Relaxed structures: Zn3HgW2O8

A uniaxial stress strained Zn3HgW2O8 along [001]. Positive strain is tensile. Indices refer to the conventional cell of the ordered crystal (P1). The atoms and the rest of the lattice relaxed, so that the only stress is the imposed one.

Zn3HgW2O8 (P1), -2.4% uniaxial strain along [001], relaxed in r2SCAN:
14
Lattice="-6.8174 0.0023 0.0122 1.9144 0.0533 6.4595 1.2217 4.3689 -1.6111" pbc="T T T"
Zn -0.528 4.299 -1.364
O -2.507 3.598 -0.307
Hg 0.715 2.031 0.072
O -0.298 3.747 1.343
O -1.751 1.528 1.483
W -2.431 3.338 1.471
O -4.109 3.024 1.918
O 0.472 1.398 3.261
W -1.233 1.11 3.543
O -1.914 2.896 3.525
O -3.46 0.742 3.67
Zn -4.668 2.405 3.781
O -1.195 0.797 5.335
Zn -2.864 0.06 6.293

Zn3HgW2O8 (P1), -2.4% uniaxial strain along [001], relaxed in PBEsol:
14
Lattice="-6.7604 -0.0084 0.0245 1.8868 0.0565 6.455 1.2212 4.3628 -1.6128" pbc="T T T"
Zn -0.501 4.295 -1.361
O -2.484 3.579 -0.299
Hg 0.687 2.071 -0.027
O -0.284 3.716 1.364
O -1.729 1.506 1.503
W -2.393 3.32 1.481
O -4.085 3.022 1.929
O 0.475 1.394 3.278
O -1.905 2.892 3.535
W -1.236 1.098 3.558
O -3.42 0.741 3.675
Zn -4.632 2.391 3.757
O -1.184 0.786 5.358
Zn -2.873 0.064 6.315

Zn3HgW2O8 (P1), -1.2% uniaxial strain along [001], relaxed in r2SCAN:
14
Lattice="-6.9016 0.0054 0.0003 1.9497 0.0478 6.4418 1.2317 4.357 -1.6068" pbc="T T T"
Zn -0.569 4.271 -1.363
O -2.522 3.597 -0.317
Hg 0.716 2.011 0.089
O -0.311 3.738 1.329
O -1.765 1.524 1.468
W -2.455 3.333 1.463
O -4.133 3.012 1.903
O 0.469 1.387 3.246
W -1.239 1.109 3.522
O -1.923 2.893 3.507
O -3.494 0.746 3.655
Zn -4.733 2.388 3.757
O -1.21 0.797 5.314
Zn -2.873 0.066 6.274

Zn3HgW2O8 (P1), -1.2% uniaxial strain along [001], relaxed in PBEsol:
14
Lattice="-6.8438 -0.0049 0.0096 1.9249 0.0514 6.4382 1.2301 4.3502 -1.6076" pbc="T T T"
Zn -0.55 4.263 -1.356
O -2.498 3.578 -0.309
Hg 0.685 2.052 -0.02
O -0.296 3.707 1.351
O -1.743 1.503 1.488
W -2.414 3.315 1.475
O -4.105 3.013 1.916
O 0.473 1.383 3.263
W -1.241 1.098 3.538
O -1.91 2.89 3.517
O -3.447 0.747 3.657
Zn -4.698 2.371 3.728
O -1.196 0.785 5.337
Zn -2.881 0.072 6.297

Zn3HgW2O8 (P1), +1.2% uniaxial strain along [001], relaxed in r2SCAN:
14
Lattice="-7.0698 0.0098 -0.0185 2.0149 0.0349 6.4081 1.2546 4.3347 -1.6014" pbc="T T T"
Zn -0.638 4.223 -1.366
O -2.56 3.591 -0.337
Hg 0.722 1.971 0.131
O -0.34 3.72 1.301
O -1.796 1.515 1.442
W -2.505 3.321 1.448
O -4.182 2.985 1.874
O 0.461 1.361 3.218
W -1.253 1.106 3.483
O -1.944 2.883 3.473
O -3.572 0.749 3.629
Zn -4.857 2.357 3.712
O -1.243 0.795 5.275
Zn -2.895 0.077 6.235

Zn3HgW2O8 (P1), +1.2% uniaxial strain along [001], relaxed in PBEsol:
14
Lattice="-7.0106 0.0037 -0.0116 1.9918 0.0395 6.4043 1.2493 4.3261 -1.6001" pbc="T T T"
Zn -0.63 4.209 -1.353
O -2.539 3.575 -0.325
Hg 0.68 2.014 -0.005
O -0.327 3.689 1.324
O -1.774 1.497 1.461
W -2.461 3.306 1.463
O -4.151 2.991 1.896
O 0.466 1.359 3.233
W -1.255 1.097 3.499
O -1.926 2.884 3.486
O -3.512 0.756 3.63
Zn -4.83 2.336 3.678
O -1.225 0.783 5.298
Zn -2.902 0.089 6.262

Zn3HgW2O8 (P1), +2.4% uniaxial strain along [001], relaxed in r2SCAN:
14
Lattice="-7.1537 0.0097 -0.0269 2.0462 0.0279 6.392 1.2677 4.3245 -1.5999" pbc="T T T"
Zn -0.667 4.203 -1.37
O -2.579 3.587 -0.348
Hg 0.727 1.951 0.158
O -0.355 3.71 1.286
O -1.812 1.51 1.429
W -2.53 3.314 1.439
O -4.206 2.969 1.859
O 0.456 1.347 3.203
W -1.26 1.102 3.463
O -1.955 2.877 3.457
O -3.616 0.749 3.619
Zn -4.915 2.343 3.692
O -1.26 0.793 5.255
Zn -2.907 0.081 6.215

Zn3HgW2O8 (P1), +2.4% uniaxial strain along [001], relaxed in PBEsol:
14
Lattice="-7.0938 0.0075 -0.0207 2.0236 0.0324 6.3867 1.2597 4.3147 -1.5975" pbc="T T T"
Zn -0.665 4.185 -1.353
O -2.561 3.572 -0.334
Hg 0.678 1.992 0.011
O -0.343 3.681 1.308
O -1.79 1.493 1.447
W -2.487 3.301 1.456
O -4.176 2.979 1.885
O 0.461 1.347 3.217
W -1.262 1.095 3.479
O -1.936 2.879 3.47
O -3.549 0.759 3.617
Zn -4.892 2.321 3.657
O -1.239 0.781 5.277
Zn -2.912 0.097 6.242

Zn3HgW2O8 (P1), +2.4% uniaxial strain along [001], other dimensions held, relaxed in r2SCAN:
14
Lattice="-7.1537 0.0085 -0.0099 2.0304 0.0414 6.4246 1.2726 4.3454 -1.6036" pbc="T T T"
Zn -0.659 4.228 -1.363
O -2.591 3.613 -0.327
Hg 0.732 1.949 0.181
O -0.356 3.74 1.297
O -1.819 1.528 1.447
W -2.533 3.339 1.459
O -4.205 2.991 1.892
O 0.445 1.361 3.231
W -1.271 1.113 3.484
O -1.957 2.894 3.48
O -3.626 0.755 3.647
Zn -4.921 2.368 3.734
O -1.276 0.801 5.278
Zn -2.919 0.085 6.239

Zn3HgW2O8 (P1), +2.4% uniaxial strain along [001], other dimensions held, relaxed in PBEsol:
14
Lattice="-7.0938 -0.0003 -0.0014 2.0058 0.0462 6.4207 1.2692 4.338 -1.6031" pbc="T T T"
Zn -0.655 4.213 -1.344
O -2.569 3.595 -0.312
Hg 0.68 1.997 0.009
O -0.341 3.71 1.321
O -1.796 1.509 1.468
W -2.486 3.324 1.479
O -4.171 3 1.923
O 0.452 1.359 3.25
W -1.273 1.103 3.504
O -1.934 2.894 3.496
O -3.558 0.762 3.647
Zn -4.9 2.339 3.695
O -1.256 0.786 5.305
Zn -2.926 0.096 6.272
